Crystal record: ZnIn5 (R32)

The starting structure is that of Au5Sn (R32), with Sn replaced by Zn and Au replaced by In.

How was it computed?
r2SCAN: meta-GGA DFT (VASP), gave the structure
PBEsol: plane-wave DFT (VASP), relaxed for itself
MACE-MPA-0: machine-learned potential, relaxed for itself

Computing times, on virtual CPUs of a shared server
Method | k-points | One run
r2SCAN (VASP) | 8×8×8 | not given
r2SCAN (GPAW) | 8×8×8 | 3.8 min on 8 CPUs
PBEsol (VASP) | 8×8×8 | not given
MACE-MPA-0 | n/a | under 1 s on 1 CPU
One run is the wall time to compute the 6-atom cell from scratch, at fixed geometry with those k-points, plus any analysis of its bands, orbitals and charges, which differs between methods.

A machine-learned potential finds that this structure, once disturbed, distorts and gains at least 14 meV per atom. The density of states is a broadened average over interpolated bands, and can be 20% or more from the value at the Fermi level itself. The k-mesh alone can make changes of about 3% in the density of states, so its trend here is hardly resolved.

Where are the atoms?
The crystal is trigonal (R32). Its primitive cell in POSCAR format:
ZnIn5
1.0
-2.8156 1.6256 5.4066
0 -3.2511 5.4066
2.8156 1.6256 5.4066
Zn In
1 5
Direct
0 0 0
0.6645 0.6645 0.6645
0.5 0.1595 0.8405
0.8405 0.5 0.1595
0.1595 0.8405 0.5
0.3355 0.3355 0.3355

What is known of its stability?
At 0 K, local-orbital optB88-vdW in the program SIESTA finds it unstable, with imaginary vibration at the zone centre (down to 33i cm⁻¹). In r2SCAN it is unstable against its elements.

What does the calculation predict?
Formation energy (eV/atom): r2SCAN gives 0.091, PBEsol gives 0.078, MACE-MPA-0 gives 0.062
Volume per atom (Å³): r2SCAN gives 24.75, PBEsol gives 24.09, MACE-MPA-0 gives 25.49
Density of states at E_F (states/eV per atom): r2SCAN gives 0.43, PBEsol gives 0.45
Highest phonon at Γ (cm⁻¹): MACE-MPA-0 gives 110

It has no band gap in r2SCAN, and the states at the Fermi level are mainly In p and In s.